Relaxed structures from a DFT study of P on O's site in ZrO2 (P21/c)

They can include metastable forms and reference structures, such as a clean host or a free molecule. Learned potentials proposed many of the starting structures, and made any amorphous part.

A periodic cell (O47PZr24, charge +5), relaxed in HSE06:
72
Lattice="6.0144 -5.2253 -5.2696 6.0144 5.2253 -5.2696 3.4302 0 10.5104" pbc="T T T"
O 8.515 0.87 -7.112
Zr 10.207 -0.222 -6.858
Zr 7.337 2.373 -6.364
O 9.061 -1.785 -6.068
O 11.484 -1.193 -5.272
O 10.803 1.288 -5.336
O 6.278 -1.294 -5.152
O 6.186 3.905 -5.171
O 7.975 1.829 -4.365
Zr 10.012 -2.185 -4.308
Zr 9.706 2.83 -4.123
O 8.057 -3.291 -3.812
Zr 12.144 0.249 -3.756
Zr 6.92 0.169 -3.734
O 8.794 -0.683 -3.606
O 5.346 1.32 -2.71
O 10.534 1.362 -2.723
O 5.478 -3.955 -2.641
O 11.079 -1.31 -2.607
O 5.824 3.852 -2.565
O 5.758 -1.354 -2.515
P 8.53 -3.476 -2.32
O 12.923 0.95 -1.935
Zr 9.492 -0.122 -1.658
O 7.648 0.708 -1.742
O 2.456 0.879 -1.719
Zr 14.558 -0.239 -1.561
O 8.318 -2.173 -1.473
Zr 4.168 -0.167 -1.52
Zr 6.506 2.322 -1.122
Zr 6.137 -2.742 -1.002
O 3.038 -1.75 -0.762
O 8.225 3.429 -0.827
O 10.13 1.237 -0.128
O 10.37 -1.33 0.027
O 4.893 1.301 -0.039
O 5.323 -1.265 0.116
O 7.267 -3.498 0.57
O 12.492 1.648 0.766
O 7.22 1.742 0.804
Zr 9.008 -2.522 1.108
Zr 8.958 2.773 1.135
Zr 0.781 -0.001 1.484
Zr 6.147 0.162 1.488
Zr 11.195 0.202 1.495
O 7.777 -0.933 1.654
O 12.906 -0.924 1.814
O 7.827 4.364 1.788
O 2.591 -0.787 1.916
O 9.635 -3.873 2.513
O 9.615 1.304 2.497
O 10.054 -1.358 2.711
O 4.103 1.557 2.673
O 4.962 -1.338 2.755
O 10.096 3.857 2.761
O 6.668 0.849 3.369
Zr 8.508 -0.191 3.715
Zr 3.519 -0.451 3.879
Zr 10.706 -2.756 4.078
Zr 5.705 -2.87 4.187
Zr 5.648 2.437 4.226
O 7.387 -1.716 4.468
O 7.314 3.5 4.458
O 9.161 1.224 5.122
O 9.356 -3.978 5.173
O 4.032 1.16 5.188
O 4.572 -1.372 5.434
O 6.331 1.729 6.085
Zr 8.124 -2.39 6.353
Zr 8.074 2.753 6.364
Zr 5.194 0.155 6.829
O 6.903 -0.893 7.106

A periodic cell (O47PZr24, charge +4, net moment 1 μB), relaxed in HSE06:
72
Lattice="6.0144 -5.2253 -5.2696 6.0144 5.2253 -5.2696 3.4302 0 10.5104" pbc="T T T"
O 8.491 0.829 -7.085
Zr 10.165 -0.282 -6.814
Zr 7.34 2.367 -6.379
O 9.049 -1.844 -6.01
O 10.75 1.259 -5.32
O 11.461 -1.222 -5.233
O 6.186 3.906 -5.175
O 6.29 -1.306 -5.147
O 7.98 1.838 -4.369
Zr 10.025 -2.28 -4.2
Zr 9.695 2.855 -4.111
Zr 12.12 0.244 -3.766
O 8.082 -3.298 -3.697
Zr 6.938 0.169 -3.74
O 8.792 -0.71 -3.577
O 5.36 -3.971 -2.67
O 5.354 1.318 -2.737
O 10.527 1.366 -2.73
O 11.064 -1.301 -2.574
O 5.808 3.856 -2.554
O 5.761 -1.361 -2.517
P 8.255 -3.465 -2.138
O 12.912 0.947 -1.939
O 7.658 0.742 -1.761
O 2.45 0.87 -1.727
Zr 14.545 -0.245 -1.579
Zr 9.489 -0.116 -1.642
Zr 4.182 -0.153 -1.53
O 8.368 -2.108 -1.343
Zr 6.526 2.351 -1.129
Zr 6.043 -2.769 -1.007
O 3.059 -1.768 -0.782
O 8.241 3.497 -0.846
O 4.917 1.312 -0.107
O 10.125 1.265 -0.141
O 10.4 -1.3 0.046
O 5.302 -1.23 0.139
O 7.23 -3.511 0.556
O 12.483 1.643 0.762
O 7.24 1.755 0.785
Zr 8.977 -2.479 1.084
Zr 8.974 2.803 1.098
Zr 0.727 0.004 1.489
Zr 6.093 0.235 1.511
Zr 11.195 0.195 1.482
O 7.77 -0.934 1.682
O 12.887 -0.963 1.839
O 7.811 4.359 1.788
O 2.561 -0.755 1.908
O 9.62 -3.867 2.482
O 9.637 1.317 2.471
O 4.498 1.415 2.533
O 4.977 -1.359 2.746
O 10.076 -1.363 2.696
O 10.094 3.862 2.748
O 6.805 0.853 3.403
Zr 8.528 -0.203 3.696
Zr 3.573 -0.365 3.812
Zr 10.706 -2.755 4.061
Zr 5.701 -2.86 4.173
Zr 5.642 2.396 4.161
O 7.314 3.504 4.448
O 7.398 -1.735 4.466
O 9.193 1.223 5.11
O 9.368 -3.979 5.17
O 4.058 1.202 5.16
O 4.588 -1.332 5.412
O 6.35 1.703 6.06
Zr 8.061 2.738 6.34
Zr 8.111 -2.387 6.35
Zr 5.193 0.173 6.813
O 6.901 -0.892 7.1

A periodic cell (O47PZr24, charge +3), relaxed in HSE06:
72
Lattice="6.0144 -5.2253 -5.2696 6.0144 5.2253 -5.2696 3.4302 0 10.5104" pbc="T T T"
O 8.539 0.894 -7.102
Zr 10.174 -0.189 -6.731
Zr 7.325 -2.802 -6.406
Zr 7.33 2.393 -6.36
O 9.039 -1.717 -6.067
O 10.805 1.318 -5.362
O 11.31 -1.358 -5.115
O 6.249 -1.27 -5.142
O 6.212 3.936 -5.135
O 8.103 -3.495 -4.461
O 8.053 1.764 -4.449
Zr 9.8 2.79 -4.159
Zr 9.777 -2.361 -4.144
Zr 12.071 0.214 -3.807
Zr 6.898 0.232 -3.735
O 8.618 -0.836 -3.457
O 5.621 -3.846 -2.7
O 10.48 1.332 -2.739
O 5.338 1.492 -2.749
O 5.761 -1.266 -2.508
O 10.94 -1.338 -2.536
O 6.161 4.147 -2.22
O 12.818 0.832 -1.88
O 2.484 0.899 -1.862
O 7.662 0.89 -1.804
Zr 9.409 -0.207 -1.55
Zr 14.534 -0.206 -1.601
Zr 4.152 -0.226 -1.55
P 7.126 5.036 -1.179
Zr 6.393 2.244 -1.05
Zr 6.395 -2.682 -1.013
O 8.241 -1.851 -0.922
O 3.016 -1.714 -0.794
O 8.093 3.768 -0.802
O 4.909 1.208 -0.117
O 10.079 1.278 -0.114
O 5.369 -1.28 0.088
O 10.546 -1.265 0.087
O 7.287 1.744 0.752
O 12.458 1.677 0.778
O 7.17 -3.358 0.86
Zr 8.971 -2.412 1.062
Zr 9.025 2.812 1.142
Zr 0.951 0.21 1.354
Zr 6.134 0.206 1.493
Zr 11.237 0.201 1.502
O 7.846 -0.83 1.749
O 2.701 -0.826 1.826
O 7.792 4.341 1.763
O 13.102 -0.877 1.854
O 9.619 -3.884 2.452
O 4.502 1.335 2.484
O 9.67 1.348 2.492
O 5.068 -1.389 2.692
O 10.128 -1.339 2.717
O 10.103 3.878 2.719
O 6.786 0.851 3.405
Zr 3.697 -0.214 3.622
Zr 8.532 -0.232 3.705
Zr 5.602 2.427 4.101
Zr 5.682 -2.899 4.152
O 7.379 -1.76 4.434
O 7.338 3.467 4.374
O 9.218 -3.961 5.083
O 4.037 1.241 5.088
O 9.184 1.249 5.11
O 4.513 -1.312 5.318
O 6.324 1.736 6.008
Zr 8.009 2.758 6.225
Zr 8.135 -2.384 6.342
Zr 5.169 0.202 6.761
O 6.892 -0.886 7.047

A periodic cell (O47PZr24, charge +2, net moment 1 μB), relaxed in HSE06:
72
Lattice="6.0144 -5.2253 -5.2696 6.0144 5.2253 -5.2696 3.4302 0 10.5104" pbc="T T T"
O 8.56 0.901 -7.102
Zr 10.253 -0.218 -6.789
Zr 7.323 -2.808 -6.384
Zr 7.357 2.395 -6.381
O 9.031 -1.733 -6.09
P 13.498 -0.023 -5.93
O 10.84 1.314 -5.378
O 6.242 -1.266 -5.153
O 11.286 -1.346 -5.16
O 6.263 3.97 -5.183
O 8.061 -3.497 -4.404
O 8.055 1.798 -4.431
Zr 9.766 -2.376 -4.169
Zr 9.799 2.822 -4.162
Zr 6.903 0.231 -3.757
Zr 12.041 0.191 -3.785
O 8.632 -0.826 -3.477
O 5.309 1.35 -2.769
O 10.465 1.343 -2.754
O 5.553 -3.863 -2.712
O 5.772 -1.299 -2.534
O 10.951 -1.327 -2.543
O 5.842 3.88 -2.529
O 12.836 0.856 -1.898
O 2.482 0.89 -1.841
O 7.643 0.89 -1.823
Zr 4.178 -0.205 -1.562
Zr 9.389 -0.196 -1.566
Zr 14.569 -0.203 -1.609
Zr 6.37 -2.666 -1.053
Zr 6.366 2.32 -1.147
O 8.234 -1.84 -0.943
O 8.088 3.662 -0.888
O 3.04 -1.708 -0.78
O 4.897 1.242 -0.143
O 10.066 1.303 -0.144
O 5.38 -1.251 0.068
O 10.531 -1.235 0.075
O 7.275 1.773 0.722
O 7.189 -3.352 0.821
O 12.433 1.708 0.761
Zr 8.985 -2.391 1.049
Zr 9.027 2.804 1.109
Zr 0.892 0.152 1.437
Zr 11.228 0.215 1.504
Zr 6.154 0.252 1.452
O 7.855 -0.81 1.728
O 12.967 -0.854 1.808
O 7.779 4.292 1.796
O 2.678 -0.773 1.893
O 9.627 -3.877 2.44
O 4.542 1.357 2.469
O 9.658 1.356 2.483
O 5.086 -1.4 2.659
O 10.112 -1.342 2.72
O 10.121 3.88 2.697
O 6.803 0.873 3.395
Zr 3.769 -0.162 3.639
Zr 8.541 -0.214 3.704
Zr 5.681 -2.891 4.126
Zr 5.682 2.47 4.132
O 7.374 -1.741 4.419
O 7.383 3.515 4.435
O 9.2 -3.963 5.098
O 4.158 1.305 5.098
O 9.214 1.271 5.102
O 4.526 -1.27 5.311
O 6.409 1.762 6.048
Zr 8.124 -2.391 6.326
Zr 8.103 2.839 6.331
Zr 5.214 0.242 6.757
O 6.894 -0.895 7.051

A periodic cell (O47PZr24, charge +1), relaxed in HSE06:
72
Lattice="6.0144 -5.2253 -5.2696 6.0144 5.2253 -5.2696 3.4302 0 10.5104" pbc="T T T"
O 8.575 0.928 -7.102
Zr 10.294 -0.199 -6.763
Zr 7.326 -2.794 -6.381
Zr 7.359 2.412 -6.393
O 9.03 -1.715 -6.087
O 10.799 1.359 -5.352
O 11.283 -1.357 -5.155
O 6.237 -1.252 -5.176
O 6.245 3.978 -5.178
O 8.037 -3.477 -4.408
O 8.037 1.824 -4.42
Zr 9.776 -2.419 -4.173
Zr 9.779 2.842 -4.143
Zr 12.006 0.112 -3.781
Zr 6.908 0.238 -3.765
O 8.641 -0.835 -3.497
O 5.453 -3.82 -2.778
O 10.459 1.314 -2.758
O 5.343 1.4 -2.766
O 5.753 -1.255 -2.575
O 10.947 -1.367 -2.543
O 5.88 3.939 -2.506
O 12.862 0.905 -1.965
O 7.605 0.791 -1.82
O 2.492 0.916 -1.834
Zr 9.375 -0.212 -1.571
Zr 14.553 -0.217 -1.618
Zr 4.193 -0.146 -1.545
Zr 6.312 -2.622 -1.138
Zr 6.525 2.391 -1.132
O 8.379 3.271 -0.954
O 8.214 -1.796 -0.91
O 3.03 -1.665 -0.768
P 7.435 -4.776 -0.573
O 10.12 1.231 -0.135
O 4.91 1.265 -0.131
O 10.551 -1.269 0.087
O 5.355 -1.235 0.094
O 7.32 -3.534 0.646
O 12.452 1.697 0.736
O 7.255 1.731 0.766
Zr 9.051 -2.343 1.048
Zr 8.991 2.803 1.042
Zr 0.848 0.179 1.442
Zr 6.084 0.239 1.477
Zr 11.251 0.231 1.512
O 7.797 -0.901 1.75
O 12.979 -0.86 1.839
O 7.744 4.239 1.83
O 2.618 -0.743 1.92
O 9.632 -3.853 2.437
O 4.503 1.307 2.502
O 9.668 1.347 2.466
O 5.045 -1.422 2.676
O 10.124 -1.323 2.709
O 10.115 3.898 2.704
O 6.83 0.884 3.385
Zr 3.642 -0.271 3.747
Zr 8.546 -0.208 3.687
Zr 5.662 -2.903 4.111
Zr 5.677 2.414 4.129
O 7.357 -1.721 4.41
O 7.345 3.543 4.46
O 9.195 -3.955 5.074
O 4.157 1.28 5.113
O 9.214 1.283 5.086
O 4.593 -1.28 5.354
O 6.422 1.747 6.046
Zr 8.097 -2.361 6.298
Zr 8.106 2.85 6.345
Zr 5.21 0.238 6.768
O 6.887 -0.882 7.07

A periodic cell (O47PZr24, net moment 1 μB), relaxed in HSE06:
72
Lattice="6.0144 -5.2253 -5.2696 6.0144 5.2253 -5.2696 3.4302 0 10.5104" pbc="T T T"
O 8.539 0.876 -7.089
Zr 10.287 -0.197 -6.794
Zr 7.326 -2.8 -6.365
Zr 7.363 2.398 -6.382
O 9.051 -1.726 -6.086
O 10.773 1.348 -5.376
O 6.241 -1.263 -5.155
O 11.331 -1.295 -5.167
O 6.256 3.969 -5.164
O 8.069 -3.472 -4.403
O 8.039 1.799 -4.407
Zr 9.82 -2.392 -4.177
Zr 9.795 2.817 -4.141
Zr 12.121 0.221 -3.847
Zr 6.907 0.214 -3.745
O 8.644 -0.853 -3.479
O 5.37 -3.825 -2.782
O 10.479 1.299 -2.757
O 5.345 1.364 -2.763
O 10.967 -1.372 -2.551
O 5.758 -1.28 -2.546
O 5.831 3.864 -2.543
O 12.828 0.796 -1.866
O 7.607 0.761 -1.787
O 2.484 0.9 -1.819
Zr 9.406 -0.241 -1.567
Zr 14.571 -0.231 -1.59
Zr 4.196 -0.154 -1.543
Zr 6.306 -2.633 -1.065
Zr 6.54 2.382 -1.131
P 7.361 -4.869 -1.014
O 8.438 3.199 -0.96
O 8.205 -1.835 -0.891
O 3.048 -1.716 -0.811
O 10.118 1.208 -0.126
O 4.923 1.293 -0.137
O 10.528 -1.293 0.081
O 5.324 -1.193 0.102
O 12.417 1.714 0.769
O 7.221 1.802 0.809
O 7.076 -3.22 0.991
Zr 9.006 2.798 1.045
Zr 8.93 -2.398 1.071
Zr 0.9 0.194 1.49
Zr 6.09 0.249 1.494
Zr 11.219 0.195 1.508
O 7.862 -0.752 1.728
O 12.961 -0.864 1.8
O 2.676 -0.792 1.836
O 7.824 4.333 1.76
O 9.618 -3.875 2.468
O 4.501 1.31 2.509
O 9.659 1.349 2.482
O 5.067 -1.433 2.677
O 10.104 -1.35 2.722
O 10.133 3.88 2.713
O 6.789 0.846 3.438
Zr 3.65 -0.298 3.735
Zr 8.538 -0.205 3.697
Zr 5.672 -2.924 4.109
Zr 5.64 2.418 4.149
O 7.386 -1.776 4.377
O 7.378 3.469 4.418
O 9.21 -3.963 5.098
O 4.105 1.252 5.133
O 9.209 1.268 5.104
O 4.611 -1.292 5.357
O 6.39 1.758 6.068
Zr 8.089 -2.383 6.32
Zr 8.113 2.831 6.337
Zr 5.194 0.234 6.773
O 6.905 -0.858 7.05

A periodic cell (O47PZr24, charge -1), relaxed in HSE06:
72
Lattice="6.0144 -5.2253 -5.2696 6.0144 5.2253 -5.2696 3.4302 0 10.5104" pbc="T T T"
O 8.558 0.874 -7.089
Zr 10.351 -0.186 -6.821
Zr 7.342 -2.803 -6.36
Zr 7.383 2.397 -6.383
O 9.062 -1.717 -6.094
O 10.784 1.359 -5.365
O 6.245 -1.259 -5.16
O 11.336 -1.289 -5.162
O 6.255 3.961 -5.182
O 8.074 -3.474 -4.421
O 8.05 1.798 -4.41
Zr 9.82 -2.382 -4.187
Zr 9.816 2.825 -4.143
Zr 12.141 0.25 -3.86
Zr 6.909 0.215 -3.743
O 8.639 -0.861 -3.462
O 5.308 -3.822 -2.813
O 5.342 1.315 -2.779
O 10.484 1.308 -2.755
O 10.967 -1.362 -2.552
O 5.745 3.756 -2.623
O 5.778 -1.297 -2.544
O 7.614 0.784 -1.79
O 12.818 0.785 -1.848
O 2.499 0.899 -1.822
Zr 9.416 -0.228 -1.56
Zr 14.574 -0.226 -1.583
Zr 4.221 -0.151 -1.547
P 7.286 -4.864 -1.168
Zr 6.562 2.424 -1.136
Zr 6.349 -2.636 -1.047
O 8.5 3.148 -0.952
O 8.208 -1.779 -0.847
O 3.065 -1.72 -0.824
O 10.13 1.201 -0.118
O 4.94 1.312 -0.148
O 10.539 -1.293 0.082
O 5.326 -1.171 0.115
O 12.403 1.742 0.767
O 7.217 1.832 0.823
Zr 9.019 2.798 1.05
O 7.056 -3.176 1.066
Zr 8.926 -2.394 1.082
Zr 0.903 0.179 1.521
Zr 11.237 0.196 1.51
Zr 6.085 0.263 1.501
O 7.871 -0.722 1.729
O 7.848 4.372 1.731
O 12.952 -0.858 1.767
O 2.691 -0.797 1.805
O 9.626 -3.876 2.476
O 4.497 1.324 2.508
O 9.669 1.353 2.489
O 5.055 -1.411 2.687
O 10.102 -1.352 2.72
O 10.14 3.88 2.712
O 6.792 0.852 3.443
Zr 3.58 -0.284 3.743
Zr 8.542 -0.201 3.692
Zr 5.667 -2.904 4.102
Zr 5.623 2.419 4.145
O 7.39 -1.775 4.359
O 7.376 3.459 4.39
O 9.204 -3.958 5.091
O 4.093 1.262 5.141
O 9.217 1.265 5.1
O 4.611 -1.276 5.361
O 6.377 1.753 6.06
Zr 8.094 -2.384 6.316
Zr 8.11 2.808 6.312
Zr 5.193 0.232 6.771
O 6.915 -0.851 7.042

A periodic cell (O47PZr24, charge +5), relaxed in DD-RSH-CAM:
72
Lattice="6.0144 -5.2253 -5.2696 6.0144 5.2253 -5.2696 3.4302 0 10.5104" pbc="T T T"
O 8.533 0.899 -7.141
Zr 10.205 -0.222 -6.86
Zr 7.342 2.375 -6.368
O 9.043 -1.765 -6.046
O 11.469 -1.189 -5.267
O 10.81 1.294 -5.345
O 6.171 3.901 -5.16
O 6.266 -1.295 -5.143
O 7.998 1.803 -4.403
Zr 10.004 -2.175 -4.31
Zr 9.709 2.831 -4.128
O 8.066 -3.307 -3.795
Zr 12.146 0.248 -3.754
Zr 6.923 0.18 -3.738
O 8.784 -0.692 -3.586
O 5.358 1.32 -2.717
O 10.546 1.356 -2.729
O 5.487 -3.957 -2.644
O 11.064 -1.304 -2.602
O 5.808 3.855 -2.559
O 5.744 -1.353 -2.51
P 8.547 -3.469 -2.32
O 12.938 0.972 -1.956
O 7.665 0.738 -1.774
O 2.479 0.907 -1.752
Zr 9.498 -0.115 -1.662
Zr 14.549 -0.243 -1.554
O 8.309 -2.186 -1.476
Zr 4.167 -0.169 -1.525
Zr 6.506 2.32 -1.118
Zr 6.139 -2.744 -1.007
O 8.207 3.443 -0.798
O 3.018 -1.714 -0.734
O 10.155 1.233 -0.137
O 10.352 -1.341 0.03
O 4.903 1.305 -0.042
O 5.32 -1.27 0.115
O 7.27 -3.506 0.563
O 12.513 1.629 0.74
O 7.246 1.705 0.773
Zr 9.003 -2.531 1.116
Zr 8.954 2.777 1.135
Zr 0.783 -0.005 1.493
Zr 6.16 0.155 1.484
Zr 11.202 0.209 1.491
O 7.771 -0.95 1.673
O 12.883 -0.948 1.839
O 7.808 4.339 1.817
O 2.578 -0.817 1.936
O 9.647 -3.878 2.507
O 9.626 1.302 2.485
O 10.038 -1.355 2.719
O 4.102 1.575 2.679
O 4.95 -1.338 2.759
O 10.081 3.864 2.773
O 6.675 0.87 3.342
Zr 8.506 -0.19 3.718
Zr 3.51 -0.463 3.882
Zr 10.707 -2.753 4.068
Zr 5.713 -2.871 4.186
Zr 5.65 2.435 4.231
O 7.371 -1.69 4.491
O 7.293 3.524 4.485
O 9.175 1.228 5.109
O 9.383 -3.98 5.166
O 4.045 1.157 5.186
O 4.555 -1.376 5.442
O 6.352 1.7 6.057
Zr 8.119 -2.382 6.352
Zr 8.068 2.757 6.366
Zr 5.195 0.155 6.826
O 6.886 -0.915 7.13

A periodic cell (O47PZr24, charge +4, net moment 1 μB), relaxed in DD-RSH-CAM:
72
Lattice="6.0144 -5.2253 -5.2696 6.0144 5.2253 -5.2696 3.4302 0 10.5104" pbc="T T T"
O 8.511 0.856 -7.114
Zr 10.161 -0.285 -6.814
Zr 7.345 2.365 -6.383
O 9.035 -1.827 -5.989
O 10.755 1.267 -5.329
O 11.446 -1.22 -5.223
O 6.168 3.901 -5.164
O 6.276 -1.31 -5.138
O 8.002 1.811 -4.404
Zr 10.018 -2.276 -4.193
Zr 9.693 2.854 -4.117
Zr 12.123 0.246 -3.766
O 8.095 -3.309 -3.676
Zr 6.943 0.176 -3.745
O 8.783 -0.719 -3.554
O 5.368 -3.975 -2.675
O 5.368 1.315 -2.748
O 10.539 1.358 -2.735
O 11.052 -1.296 -2.568
O 5.739 -1.358 -2.509
O 5.793 3.859 -2.549
P 8.264 -3.458 -2.137
O 12.926 0.965 -1.959
O 7.675 0.776 -1.792
O 2.472 0.9 -1.764
Zr 14.534 -0.252 -1.576
Zr 9.493 -0.113 -1.648
Zr 4.178 -0.151 -1.533
O 8.357 -2.119 -1.343
Zr 6.525 2.35 -1.127
Zr 6.042 -2.769 -1.008
O 3.033 -1.729 -0.753
O 8.229 3.506 -0.818
O 10.147 1.265 -0.151
O 4.926 1.314 -0.113
O 10.379 -1.305 0.052
O 5.294 -1.233 0.143
O 7.232 -3.516 0.555
O 12.502 1.626 0.74
O 7.256 1.729 0.76
Zr 8.971 -2.48 1.092
Zr 8.966 2.804 1.102
Zr 0.728 -0.002 1.494
Zr 6.1 0.237 1.509
Zr 11.203 0.199 1.475
O 7.76 -0.949 1.703
O 7.793 4.336 1.815
O 12.868 -0.986 1.861
O 2.548 -0.783 1.929
O 9.632 -3.867 2.474
O 9.653 1.315 2.456
O 4.531 1.417 2.523
O 10.064 -1.359 2.705
O 4.963 -1.362 2.755
O 10.079 3.867 2.759
O 6.827 0.875 3.378
Zr 8.526 -0.203 3.697
Zr 3.561 -0.37 3.818
Zr 10.71 -2.751 4.053
Zr 5.711 -2.867 4.173
Zr 5.646 2.392 4.157
O 7.382 -1.709 4.489
O 7.296 3.523 4.472
O 9.207 1.225 5.096
O 9.396 -3.984 5.161
O 4.074 1.203 5.152
O 4.57 -1.333 5.418
O 6.371 1.672 6.029
Zr 8.053 2.739 6.342
Zr 8.106 -2.381 6.351
Zr 5.193 0.177 6.81
O 6.882 -0.912 7.122

A periodic cell (O47PZr24, charge +3), relaxed in DD-RSH-CAM:
72
Lattice="6.0144 -5.2253 -5.2696 6.0144 5.2253 -5.2696 3.4302 0 10.5104" pbc="T T T"
O 8.558 0.921 -7.132
Zr 10.159 -0.193 -6.721
Zr 7.326 -2.805 -6.407
Zr 7.336 2.391 -6.362
O 9.009 -1.684 -6.032
O 10.813 1.323 -5.375
O 11.291 -1.359 -5.107
O 6.231 -1.273 -5.126
O 6.198 3.93 -5.122
O 8.129 -3.529 -4.491
O 8.075 1.73 -4.481
Zr 9.799 2.786 -4.159
Zr 9.771 -2.358 -4.141
Zr 12.078 0.217 -3.812
Zr 6.904 0.234 -3.736
O 8.599 -0.867 -3.425
O 10.494 1.325 -2.75
O 5.365 1.502 -2.763
O 5.641 -3.83 -2.719
O 5.741 -1.251 -2.496
O 10.922 -1.343 -2.525
O 6.156 4.165 -2.197
O 2.505 0.933 -1.895
O 12.839 0.862 -1.911
O 7.681 0.914 -1.834
Zr 14.526 -0.208 -1.601
Zr 4.139 -0.229 -1.543
Zr 9.408 -0.209 -1.548
P 7.126 5.026 -1.177
Zr 6.404 2.237 -1.055
Zr 6.389 -2.673 -1.011
O 8.22 -1.809 -0.885
O 2.994 -1.686 -0.766
O 8.083 3.778 -0.79
O 4.93 1.203 -0.132
O 10.1 1.276 -0.124
O 5.356 -1.289 0.099
O 10.536 -1.27 0.099
O 7.307 1.718 0.725
O 12.477 1.651 0.75
O 7.185 -3.377 0.833
Zr 8.964 -2.406 1.065
Zr 9.024 2.81 1.147
Zr 0.953 0.208 1.349
Zr 6.137 0.207 1.494
Zr 11.243 0.204 1.498
O 7.828 -0.854 1.781
O 7.777 4.316 1.784
O 2.685 -0.853 1.85
O 13.094 -0.903 1.885
O 9.632 -3.887 2.439
O 4.509 1.326 2.476
O 9.689 1.349 2.479
O 5.06 -1.389 2.701
O 10.115 -1.335 2.731
O 10.086 3.881 2.729
O 6.811 0.885 3.371
Zr 3.696 -0.22 3.624
Zr 8.527 -0.234 3.708
Zr 5.687 -2.902 4.149
Zr 5.606 2.422 4.098
O 7.316 3.5 4.404
O 7.359 -1.73 4.463
O 9.236 -3.96 5.071
O 4.056 1.247 5.074
O 9.196 1.254 5.096
O 4.492 -1.312 5.328
O 6.348 1.7 5.975
Zr 8.004 2.756 6.22
Zr 8.126 -2.375 6.346
Zr 5.17 0.207 6.758
O 6.867 -0.914 7.078

A periodic cell (O47PZr24, charge +2, net moment 1 μB), relaxed in DD-RSH-CAM:
72
Lattice="6.0144 -5.2253 -5.2696 6.0144 5.2253 -5.2696 3.4302 0 10.5104" pbc="T T T"
O 8.579 0.928 -7.13
Zr 10.243 -0.223 -6.786
Zr 7.326 -2.81 -6.388
Zr 7.367 2.393 -6.383
O 9.01 -1.706 -6.06
O 10.853 1.319 -5.39
O 11.271 -1.346 -5.152
O 6.249 3.964 -5.17
O 6.225 -1.27 -5.138
O 8.08 1.769 -4.461
O 8.082 -3.524 -4.433
Zr 9.761 -2.372 -4.171
Zr 9.8 2.825 -4.162
Zr 6.91 0.234 -3.762
Zr 12.045 0.192 -3.782
O 8.615 -0.857 -3.447
O 5.328 1.35 -2.782
O 10.478 1.336 -2.762
O 5.576 -3.861 -2.725
O 5.754 -1.29 -2.523
O 10.935 -1.33 -2.531
O 5.823 3.881 -2.517
O 2.501 0.921 -1.874
O 7.66 0.914 -1.856
O 12.854 0.882 -1.924
Zr 4.169 -0.207 -1.562
Zr 9.386 -0.197 -1.562
Zr 14.565 -0.206 -1.606
Zr 6.373 2.312 -1.153
Zr 6.366 -2.657 -1.05
O 8.212 -1.798 -0.907
O 8.077 3.67 -0.871
O 3.022 -1.68 -0.754
P 7.498 5.201 -0.67
O 4.916 1.24 -0.157
O 10.088 1.304 -0.154
O 5.371 -1.254 0.077
O 10.519 -1.237 0.087
O 7.291 1.742 0.698
O 12.451 1.678 0.732
O 7.199 -3.369 0.795
Zr 8.977 -2.382 1.052
Zr 9.023 2.8 1.112
Zr 0.896 0.151 1.427
Zr 11.236 0.215 1.504
Zr 6.155 0.254 1.462
O 12.947 -0.884 1.838
O 7.836 -0.833 1.76
O 7.762 4.263 1.823
O 2.665 -0.793 1.91
O 9.64 -3.881 2.424
O 4.545 1.352 2.461
O 9.677 1.354 2.471
O 5.073 -1.401 2.671
O 10.095 -1.338 2.737
O 10.104 3.882 2.707
O 6.828 0.908 3.367
Zr 3.771 -0.167 3.633
Zr 8.533 -0.215 3.708
Zr 5.685 -2.887 4.124
Zr 5.691 2.464 4.132
O 7.356 -1.713 4.45
O 7.361 3.55 4.466
O 9.217 -3.959 5.085
O 4.173 1.31 5.082
O 9.233 1.274 5.088
O 4.5 -1.267 5.321
O 6.43 1.736 6.02
Zr 8.114 -2.387 6.33
Zr 8.098 2.842 6.333
Zr 5.218 0.247 6.748
O 6.873 -0.919 7.077

A periodic cell (O47PZr24, charge +1), relaxed in DD-RSH-CAM:
72
Lattice="6.0144 -5.2253 -5.2696 6.0144 5.2253 -5.2696 3.4302 0 10.5104" pbc="T T T"
O 8.593 0.954 -7.132
Zr 10.284 -0.203 -6.763
Zr 7.329 -2.797 -6.383
Zr 7.367 2.409 -6.396
O 9.012 -1.69 -6.059
O 10.806 1.373 -5.365
O 6.221 -1.258 -5.161
O 6.227 3.971 -5.164
O 11.267 -1.35 -5.148
O 8.062 1.793 -4.452
O 8.061 -3.51 -4.442
Zr 9.771 -2.418 -4.176
Zr 9.779 2.843 -4.144
Zr 12.009 0.107 -3.778
Zr 6.913 0.241 -3.767
O 8.62 -0.873 -3.465
O 5.48 -3.814 -2.788
O 10.473 1.302 -2.768
O 5.358 1.399 -2.781
O 5.737 -1.245 -2.561
O 10.935 -1.367 -2.535
O 5.861 3.944 -2.496
O 12.873 0.921 -1.984
O 7.627 0.823 -1.856
O 2.513 0.947 -1.867
Zr 9.37 -0.214 -1.569
Zr 14.548 -0.22 -1.614
Zr 4.184 -0.148 -1.543
Zr 6.303 -2.604 -1.131
Zr 6.532 2.385 -1.137
O 8.19 -1.757 -0.872
O 8.37 3.279 -0.927
O 3.011 -1.639 -0.743
P 7.448 -4.756 -0.568
O 10.14 1.231 -0.147
O 4.927 1.269 -0.147
O 10.539 -1.273 0.098
O 5.341 -1.234 0.106
O 7.324 -3.537 0.636
O 7.266 1.704 0.744
O 12.471 1.67 0.709
Zr 8.985 2.8 1.042
Zr 9.044 -2.333 1.054
Zr 0.852 0.175 1.431
Zr 6.086 0.239 1.481
Zr 11.257 0.233 1.51
O 7.785 -0.918 1.781
O 7.733 4.223 1.847
O 12.961 -0.888 1.864
O 2.603 -0.761 1.941
O 9.646 -3.854 2.422
O 4.514 1.302 2.49
O 9.687 1.345 2.453
O 5.034 -1.432 2.684
O 10.107 -1.321 2.722
O 10.098 3.903 2.717
O 6.85 0.911 3.36
Zr 3.648 -0.284 3.746
Zr 8.539 -0.209 3.691
Zr 5.666 -2.903 4.109
Zr 5.684 2.407 4.127
O 7.342 -1.7 4.438
O 7.328 3.566 4.481
O 9.213 -3.955 5.061
O 4.174 1.279 5.098
O 9.233 1.283 5.071
O 4.573 -1.278 5.365
O 6.442 1.719 6.016
Zr 8.088 -2.358 6.305
Zr 8.097 2.851 6.345
Zr 5.212 0.241 6.761
O 6.868 -0.904 7.094
